Tetragonal SrCaMgIn7 from first principles

SrCaMgIn7 was derived from Sr2MgGa7 (P-4m2) by making a 2 + 2 superlattice of Sr and Ca (001) planes, then replacing Ga by In.

Method
Structure relaxed by r2SCAN in the program VASP. Also run on that structure: BEEF-vdW (VASP). Relaxed separately: PBEsol (GPAW) and the machine-learned potential PET-OMat-S.

Computing times, on virtual CPUs of a shared Intel Xeon server
Method | k-points | One run
r2SCAN (VASP) | 7×7×2 | not given
PBEsol (GPAW) | 7×7×2 | 6 min on 8 CPUs
BEEF-vdW (VASP) | 7×7×2 | not given
PET-OMat-S | n/a | under 1 s on 1 CPU
One run is the wall time to compute the 20-atom cell from scratch, at fixed geometry with those k-points, plus any analysis of its bands, orbitals and charges, which differs between methods.

BEEF-vdW is a GGA with nonlocal correlation for dispersion forces, fitted with surface chemistry in mind. The density of states is a broadened average over interpolated bands, and can be 20% or more from the value at the Fermi level itself.

Structure
data_SrCaMgIn7
_symmetry_space_group_name_H-M 'P-4m2'
_symmetry_Int_Tables_number 115
_cell_length_a 4.744
_cell_length_b 4.744
_cell_length_c 24.9
_cell_angle_alpha 90
_cell_angle_beta 90
_cell_angle_gamma 90
loop_
_atom_site_label
_atom_site_fract_x
_atom_site_fract_y
_atom_site_fract_z
Mg1 0 0 0.249
In1 0.5 0.5 0.249
In2 0.5 0.5 0
In3 0.5 0.5 0.5
In4 0 0 0
In5 0 0 0.5
In6 0 0.5 0.07
In7 0.5 0 0.43
In8 0 0.5 0.1805
In9 0.5 0 0.3176
Ca1 0.5 0 0.1261
Sr1 0 0.5 0.3747

Properties
Method | Formation energy (eV/atom) | Volume per atom (Å³) | Density of states within 0.4 eV of E_F (states/eV per atom)
r2SCAN | −0.371 | 28.02 | 0.28
PBEsol | −0.293 | 27.09 | 0.33
PET-OMat-S | −0.269 | 28.97 | n/a
BEEF-vdW | n/a | n/a | 0.34

It has no band gap in r2SCAN, and the states at the Fermi level are mainly In p and In s.

Stability
At 0 K, PET-OMat-S finds a vibration that is very soft or unstable.